Computed properties of GaB4As4Sb (Imm2)

GaB4As4Sb was modelled from GaB4P4Sb (Imm2; itself made from BP by substitution) by replacing P by As.

Our DFT code relaxed the cell in r2SCAN, with our DFT code's soft PAW datasets, plane waves to 500 eV, Gaussian smearing of 0.1 eV. A copy was also relaxed with the hybrid HSE06 (our DFT code) and PBEsol (our DFT code).

Computing times, on virtual CPUs of a shared AMD EPYC server
Method | k-points | One run
r2SCAN (our DFT code) | 10×10×10 | 4.2 min on 1 CPU
PBEsol (our DFT code) | 10×10×10 | 2.1 min on 1 CPU
r2SCAN+SOC (our DFT code) | 10×10×10 | 2.5 min on 4 CPUs
HSE06 (our DFT code) | 10×10×10 | 88 s on 16 CPUs
HISS (our DFT code) | 10×10×10 | 97 s on 16 CPUs
RPA@r2SCAN (VASP) | n/a | not given
One run is the wall time to compute the 10-atom cell from scratch, at fixed geometry with those k-points, plus any analysis of its bands, orbitals and charges, which differs between methods. The RPA's time for a cell covers about twenty starts of its program, on the primitive cell and several k-meshes, which count as one run.

Spin-orbit coupling is left out of the properties listed below, though the crystal holds Sb.

The crystal is orthorhombic (Imm2). Its primitive cell in POSCAR format:
GaB4As4Sb
1.0
3.5577 0 0
0 0 -3.553
1.7789 12.8176 1.7765
B As Ga Sb
4 4 1 1
Direct
0.397 0.603 0.2061
0.791 0.209 0.4181
0.2002 0.7998 0.5996
0.609 0.391 0.782
0.2458 0.2542 0.5083
0.6547 0.8453 0.6906
0.0639 0.4361 0.8722
0.4417 0.0583 0.1166
0.0028 0.9972 0.9944
0.844 0.656 0.3121

At 0 K, r2SCAN finds no imaginary vibration at the zone centre. In r2SCAN it is unstable against its elements. The RPA's numerical error is about 5 meV per atom in a crystal with a clear gap and 15 in one without, or at times three times that, so it doesn't resolve smaller differences. In RPA@r2SCAN (VASP), at the r2SCAN geometry, this crystal's formation energy from the elements is −0.015 eV/atom.

Property | Method and value
Band gap (eV) | r2SCAN gives 0.35, HSE06 gives 0.72, PBEsol gives 0.05
Formation energy (eV/atom) | r2SCAN gives 0.031, HSE06 gives 0.027, PBEsol gives 0.105
Volume per atom (Å³) | r2SCAN gives 16.20, HSE06 gives 16.09, PBEsol gives 16.01
Bulk modulus (GPa) | PBEsol gives 113

In r2SCAN the gap is direct. The hybrid HISS in our DFT code disagrees on the band gap, giving 0.98 eV.